Computed properties of TaNb3Mn2 (Fmm2)

TaNb3Mn2 was built from Nb2Fe (I4/mcm) by replacing Fe by Mn, then replacing 25% of the Nb by Ta in an ordered pattern.

How was it computed?
Structure relaxed by r2SCAN in our DFT code. Also run on that structure: PBEsol+SOC (VASP). Relaxed separately: the hybrid HSE06 (our DFT code) and PBEsol (our DFT code).

Computing times, on virtual CPUs of a shared AMD EPYC server
Method | k-points | One run
r2SCAN (our DFT code) | 9×9×9 | 2.4 min on 2 CPUs
PBEsol (our DFT code) | 9×9×9 | 2 min on 1 CPU
PBEsol+SOC (VASP) | 9×9×9 | not given
HSE06 (our DFT code) | 7×7×7 | 80 s on 8 CPUs
PBEsol+DMFT (w2dynamics) | 8×8×8 | not given
One run is the wall time to compute the 6-atom cell from scratch, at fixed geometry with those k-points, plus any analysis of its bands, orbitals and charges, which differs between methods. DMFT's k-points and times are for primitive cells, which can have fewer atoms, and one run covers its bands and all the iterations of its loop.

r2SCAN tends to overstate a metal's moments. The formation energy's elemental references include antiferromagnetic fcc Mn. HSE06 tends to make a metal's bands too wide and its moments too large, so a GGA is often nearer to measurement. The density of states is a broadened average over interpolated bands, and can be 20% or more from the value at the Fermi level itself. The spins were started parallel, and another order may lie lower.

Where are the atoms?
The crystal is orthorhombic, Fmm2 (No. 42), with a = 5.098 Å, b = 8.737 Å, c = 8.784 Å. Its sites are Mn 8b (1/4, 1/4, 0.247); Ta 4a (0, 0, 0.343); Nb 4a (0, 0, 0.666), 8c (0, 0.338, 0.498).

What does the calculation predict?
Property | Method and value
Formation energy (eV/atom) | r2SCAN gives 0.093, HSE06 gives 0.351, PBEsol gives 0.011
Spin moment per atom (μB) | r2SCAN gives 0.48, HSE06 gives 0.54, PBEsol gives 0.14, PBEsol+SOC gives 0.26
Volume per atom (Å³) | r2SCAN gives 16.30, HSE06 gives 17.00, PBEsol gives 15.53
Bulk modulus (GPa) | HSE06 gives 136, PBEsol gives 198
Density of states within 0.4 eV of E_F (states/eV per atom) | r2SCAN gives 1.01, HSE06 gives 0.73, PBEsol gives 1.27, PBEsol+SOC gives 1.30
Shear modulus (GPa) | HSE06 gives 51, PBEsol gives 35

It has no band gap in r2SCAN, and the states at the Fermi level are mainly Nb d and Mn d. It has none in HSE06 either. Dynamical mean-field theory (PBEsol+DMFT in w2dynamics; U = 6 eV and J = 0.76 eV on Mn d; U = 3 eV and J = 0.48 eV on Nb d) describes the paramagnet at 600 K. Such results depend on U and J. The paramagnet is a Fermi liquid. It has a mass enhancement of 1.5 and unscreened d moments of up to 0.7 μB.

What is known of its stability?
At 0 K, r2SCAN finds no imaginary vibration at the zone centre. In r2SCAN it is unstable against its elements.